Relaxed structures: ZrI2

In a sheet of ZrI2, every I atom was replaced by Cl or Br. Each began in the structure of ZrI2, and the atoms and the in-plane lattice relaxed within its symmetry.

A sheet of ZrI2, relaxed in r2SCAN (VASP):
6
Lattice="3.7724 0 0 0 6.9152 0 0 0 17.4116" pbc="T T F"
I 0 5.449 6.505
I 1.886 1.973 7.074
Zr 1.886 6.163 8.662
Zr 0 3.591 8.751
I 0 0.867 10.34
I 1.886 4.306 10.908

A sheet of ZrI2, relaxed in LDA (GPAW):
6
Lattice="3.6608 0 0 0 6.711 0 0 0 17.4116" pbc="T T F"
I 0 5.259 6.546
I 1.83 1.892 7.083
Zr 1.83 6.014 8.654
Zr 0 3.453 8.76
I 0 0.863 10.331
I 1.83 4.208 10.868

A sheet of ZrCl2, relaxed in r2SCAN (VASP):
6
Lattice="3.3236 0 0 0 6.2117 0 0 0 16.9684" pbc="T T F"
Cl 0 4.869 6.571
Cl 1.662 1.735 7.016
Zr 1.662 5.625 8.438
Zr 0 3.137 8.531
Cl 0 0.816 9.952
Cl 1.662 3.894 10.398

A sheet of ZrCl2, relaxed in PBEsol (VASP):
6
Lattice="3.2711 0 0 0 6.1106 0 0 0 16.9684" pbc="T T F"
Cl 0 4.769 6.601
Cl 1.636 1.708 6.999
Zr 1.636 5.56 8.434
Zr 0 3.06 8.534
Cl 0 0.801 9.969
Cl 1.636 3.851 10.368

A sheet of ZrCl2, relaxed in LDA (GPAW):
6
Lattice="3.2344 0 0 0 6.0224 0 0 0 16.9684" pbc="T T F"
Cl 0 4.698 6.625
Cl 1.617 1.684 7.002
Zr 1.617 5.491 8.435
Zr 0 3.005 8.534
Cl 0 0.789 9.966
Cl 1.617 3.798 10.343

A sheet of ZrBr2, relaxed in r2SCAN (VASP):
6
Lattice="3.4885 0 0 0 6.4849 0 0 0 17.1834" pbc="T T F"
Br 0 5.091 6.543
Br 1.744 1.823 7.038
Zr 1.744 5.833 8.547
Zr 0 3.315 8.636
Br 0 0.84 10.145
Br 1.744 4.056 10.641

A sheet of ZrBr2, relaxed in PBEsol (VASP):
6
Lattice="3.4282 0 0 0 6.3758 0 0 0 17.1834" pbc="T T F"
Br 0 4.983 6.572
Br 1.714 1.787 7.027
Zr 1.714 5.762 8.542
Zr 0 3.232 8.641
Br 0 0.831 10.156
Br 1.714 4.011 10.611

A sheet of ZrBr2, relaxed in LDA (GPAW):
6
Lattice="3.3919 0 0 0 6.2938 0 0 0 17.1834" pbc="T T F"
Br 0 4.917 6.592
Br 1.696 1.762 7.032
Zr 1.696 5.696 8.542
Zr 0 3.182 8.641
Br 0 0.823 10.151
Br 1.696 3.961 10.591

A sheet of ZrBr2, held on the lattice of ZrI2, relaxed in r2SCAN (VASP):
6
Lattice="3.7722 0 0 0 6.915 0 0 0 17.4116" pbc="T T F"
Br 0 5.53 6.739
Br 1.886 2.062 7.292
Zr 0 3.61 8.721
Zr 1.886 6.145 8.693
Br 0 0.778 10.122
Br 1.886 4.225 10.674

A sheet of ZrBr2, held on the lattice of ZrI2, relaxed in PBEsol (VASP):
6
Lattice="3.692 0 0 0 6.7809 0 0 0 17.4116" pbc="T T F"
Br 0 5.375 6.758
Br 1.846 1.973 7.295
Zr 0 3.505 8.738
Zr 1.846 6.061 8.675
Br 0 0.812 10.119
Br 1.846 4.191 10.655

A sheet of ZrBr2, held on the lattice of ZrI2, relaxed in LDA (GPAW):
6
Lattice="3.6607 0 0 0 6.7111 0 0 0 17.4116" pbc="T T F"
Br 0 5.317 6.782
Br 1.83 1.941 7.312
Zr 0 3.46 8.74
Zr 1.83 6.007 8.673
Br 0 0.815 10.102
Br 1.83 4.15 10.632
